Relaxed structures: MnS

In MnS, every Mn atom was replaced by Ni, Zn or Cd. Each began in the structure of MnS, and the atoms and the lattice relaxed within its symmetry.

NiS (Cmc21), relaxed in PBEsol (VASP):
{"group": "Cmc2_1", "cell": {"a": 3.398, "b": 5.918, "c": 6.077}, "sites": [["Ni", "4a", 0, 0.3335, 0.9908], ["S", "4a", 0, 0.3341, 0.6342]]}

ZnS (Cmc21), held on the lattice of MnS, relaxed in PBEsol (VASP):
{"group": "Cmc2_1", "cell": {"a": 3.815, "b": 6.418, "c": 6.321}, "sites": [["S", "4a", 0, 0.3293, 0.1276], ["Zn", "4a", 0, 0.3334, 0.4974]]}
